Relaxed structures: InAlAs2

One point defect at a time was put into InAlAs2: Al vacancy (site 1 of 2); Al-on-As antisite (next to 1 Al and 3 In); In vacancy (site 1 of 2). The perfect cell has 32 atoms. Its lattice was held, and the atoms relaxed.

A neutral Al-on-As antisite (next to 1 Al and 3 In) in InAlAs2 (R3m), 32-atom cell, spin-polarized, relaxed in PBEsol (GPAW):
{"group": "R3m", "cell": {"a": 8.314, "c": 40.775}, "sites": [["Al", "3a", 0, 0, 0.4306], ["Al", "3a", 0, 0, 0.4913], ["Al", "3a", 0, 0, 0.6895], ["Al", "9b", 0.0006, 0.5003, 0.4352], ["Al", "9b", 0.0024, 0.5012, 0.6891], ["As", "3a", 0, 0, 0.0045], ["As", "3a", 0, 0, 0.2492], ["As", "3a", 0, 0, 0.75], ["As", "9b", 0.0005, 0.5003, 0.0049], ["As", "9b", 0.0038, 0.5019, 0.4957], ["As", "9b", 0.0045, 0.5022, 0.7492], ["As", "9b", 0.1674, 0.3348, 0.5843], ["In", "3a", 0, 0, 0.1848], ["In", "3a", 0, 0, 0.9409], ["In", "9b", 0.002, 0.501, 0.9405], ["In", "9b", 0.0064, 0.5032, 0.1875]]}

A neutral In vacancy (site 1 of 2) in InAlAs2 (R3m), 32-atom cell, relaxed in PBEsol (GPAW):
{"group": "R3m", "cell": {"a": 8.314, "c": 40.775}, "sites": [["Al", "3a", 0, 0, 0.4357], ["Al", "3a", 0, 0, 0.6884], ["Al", "9b", 0.0007, 0.5004, 0.4348], ["Al", "9b", 0.0044, 0.5022, 0.6877], ["As", "3a", 0, 0, 0.0013], ["As", "3a", 0, 0, 0.2496], ["As", "3a", 0, 0, 0.4973], ["As", "3a", 0, 0, 0.7494], ["As", "9b", 0.0003, 0.5001, 0.7495], ["As", "9b", 0.0003, 0.5002, 0.0033], ["As", "9b", 0.0034, 0.5017, 0.4953], ["As", "9b", 0.1931, 0.3862, 0.5865], ["In", "3a", 0, 0, 0.1855], ["In", "9b", 0.168, 0.336, 0.5226], ["In", "9b", 0.1728, 0.3456, 0.2712]]}
